Relaxed structures: In12Te15Se

A second Se atom was put on Te sites at different distances from the first, in Se-doped In3Te4. All runs used one cell of 28 atoms, in which the atoms and the lattice relaxed.

In12Te15Se (R3m), relaxed in r2SCAN+D3(BJ):
{"group": "R3m", "cell": {"a": 8.533, "c": 40.731}, "sites": [["In", "3a", 0, 0, 0.0004], ["In", "3a", 0, 0, 0.4273], ["In", "3a", 0, 0, 0.5744], ["In", "9b", 0.0006, 0.5003, 0.4258], ["In", "9b", 0.003, 0.5015, 0.9996], ["In", "9b", 0.0093, 0.5046, 0.573], ["Se", "3a", 0, 0, 0.8758], ["Te", "3a", 0, 0, 0.1282], ["Te", "3a", 0, 0, 0.29], ["Te", "3a", 0, 0, 0.7088], ["Te", "9b", 0.1672, 0.3343, 0.2048], ["Te", "9b", 0.1673, 0.3346, 0.0429], ["Te", "9b", 0.1674, 0.3348, 0.6236], ["Te", "9b", 0.1682, 0.3363, 0.4621]]}

In12Te15Se (R3m), relaxed in rVV10:
{"group": "R3m", "cell": {"a": 8.757, "c": 40.422}, "sites": [["In", "3a", 0, 0, 0.0008], ["In", "3a", 0, 0, 0.4303], ["In", "3a", 0, 0, 0.5724], ["In", "9b", 0.0006, 0.5003, 0.428], ["In", "9b", 0.0037, 0.5018, 0.9995], ["In", "9b", 0.0108, 0.5054, 0.5704], ["Se", "3a", 0, 0, 0.8716], ["Te", "3a", 0, 0, 0.1318], ["Te", "3a", 0, 0, 0.2886], ["Te", "3a", 0, 0, 0.7097], ["Te", "9b", 0.1675, 0.3349, 0.2012], ["Te", "9b", 0.1678, 0.3355, 0.6224], ["Te", "9b", 0.1679, 0.3357, 0.0443], ["Te", "9b", 0.1689, 0.3377, 0.4658]]}

In6Te7Se (C2/m), close pair, relaxed in r2SCAN+D3(BJ):
{"group": "C2/m", "cell": {"a": 14.715, "b": 8.497, "c": 14.378, "beta": 109.72}, "sites": [["In", "4g", 0, 0.2457, 0], ["In", "4i", 0.1747, 0.5, 0.2765], ["In", "4i", 0.1814, 0, 0.2852], ["In", "4i", 0.2479, 0, 0.9975], ["In", "8j", 0.0758, 0.2575, 0.7188], ["Se", "4i", 0.1258, 0.5, 0.6255], ["Te", "4i", 0.0395, 0, 0.869], ["Te", "4i", 0.0418, 0.5, 0.8723], ["Te", "4i", 0.1227, 0, 0.6137], ["Te", "8j", 0.1279, 0.2535, 0.3883], ["Te", "8j", 0.2096, 0.2481, 0.13]]}

In6Te7Se (C2/m), close pair, relaxed in rVV10:
{"group": "C2/m", "cell": {"a": 15.1, "b": 8.722, "c": 14.33, "beta": 110.38}, "sites": [["In", "4h", 0, 0.2446, 0.5], ["In", "4i", 0.177, 0.5, 0.7824], ["In", "4i", 0.1849, 0, 0.7938], ["In", "4i", 0.2474, 0, 0.4963], ["In", "8j", 0.0733, 0.2589, 0.211], ["Se", "4i", 0.121, 0.5, 0.1127], ["Te", "4i", 0.0375, 0, 0.3647], ["Te", "4i", 0.041, 0.5, 0.3695], ["Te", "4i", 0.119, 0, 0.1032], ["Te", "8j", 0.1318, 0.2547, 0.899], ["Te", "8j", 0.2111, 0.2468, 0.634]]}

In6Te7Se (Pm), middle pair, relaxed in r2SCAN+D3(BJ):
{"group": "Pm", "cell": {"a": 7.357, "b": 4.249, "c": 13.736, "beta": 100.29}, "sites": [["In", "1a", 0.4191, 0, 0.2812], ["In", "1a", 0.5724, 0, 0.7173], ["In", "1a", 0.9962, 0, 0.9999], ["In", "1b", 0.0752, 0.5, 0.7228], ["In", "1b", 0.5032, 0.5, 0.0026], ["In", "1b", 0.9388, 0.5, 0.2846], ["Se", "1a", 0.1269, 0, 0.3748], ["Te", "1a", 0.2907, 0, 0.8729], ["Te", "1a", 0.7105, 0, 0.1315], ["Te", "1a", 0.8747, 0, 0.6127], ["Te", "1b", 0.2077, 0.5, 0.1308], ["Te", "1b", 0.3671, 0.5, 0.6106], ["Te", "1b", 0.6303, 0.5, 0.3879], ["Te", "1b", 0.7872, 0.5, 0.8702]]}

In6Te7Se (Pm), middle pair, relaxed in rVV10:
{"group": "Pm", "cell": {"a": 7.55, "b": 4.362, "c": 13.653, "beta": 100.59}, "sites": [["In", "1a", 0.0735, 0, 0.7165], ["In", "1a", 0.5041, 0, 0.0033], ["In", "1a", 0.9431, 0, 0.2928], ["In", "1b", 0.4199, 0.5, 0.2879], ["In", "1b", 0.5697, 0.5, 0.7089], ["In", "1b", 0.9951, 0.5, 0.9992], ["Se", "1b", 0.1316, 0.5, 0.3869], ["Te", "1a", 0.2077, 0, 0.1342], ["Te", "1a", 0.3625, 0, 0.5994], ["Te", "1a", 0.6332, 0, 0.398], ["Te", "1a", 0.7842, 0, 0.8657], ["Te", "1b", 0.2903, 0.5, 0.8697], ["Te", "1b", 0.7121, 0.5, 0.1354], ["Te", "1b", 0.8729, 0.5, 0.602]]}

In6Te7Se (R3m), far pair, relaxed in r2SCAN+D3(BJ):
{"group": "R3m", "cell": {"a": 8.497, "c": 40.588}, "sites": [["In", "3a", 0, 0, 0.0001], ["In", "3a", 0, 0, 0.4272], ["In", "3a", 0, 0, 0.5729], ["In", "9b", 0.0088, 0.5044, 0.5729], ["In", "9b", 0.1667, 0.3334, 0.3333], ["In", "9b", 0.1711, 0.3422, 0.7604], ["Se", "3a", 0, 0, 0.1245], ["Se", "3a", 0, 0, 0.8755], ["Te", "3a", 0, 0, 0.2906], ["Te", "3a", 0, 0, 0.7094], ["Te", "9b", 0.002, 0.501, 0.8706], ["Te", "9b", 0.1667, 0.3334, 0.0434], ["Te", "9b", 0.1668, 0.3337, 0.6233], ["Te", "9b", 0.1678, 0.3355, 0.4628]]}

In6Te7Se (R3m), far pair, relaxed in rVV10:
{"group": "R3m", "cell": {"a": 8.721, "c": 40.295}, "sites": [["In", "3a", 0, 0, 0], ["In", "3a", 0, 0, 0.4299], ["In", "3a", 0, 0, 0.5701], ["In", "9b", 0, 0.5, 0], ["In", "9b", 0.0104, 0.5052, 0.5705], ["In", "9b", 0.1719, 0.3437, 0.7628], ["Se", "3a", 0, 0, 0.1285], ["Se", "3a", 0, 0, 0.8714], ["Te", "3a", 0, 0, 0.2895], ["Te", "3a", 0, 0, 0.7105], ["Te", "9b", 0.0004, 0.5002, 0.2886], ["Te", "9b", 0.0031, 0.5015, 0.867], ["Te", "9b", 0.1669, 0.3338, 0.0447], ["Te", "9b", 0.1682, 0.3364, 0.4663]]}
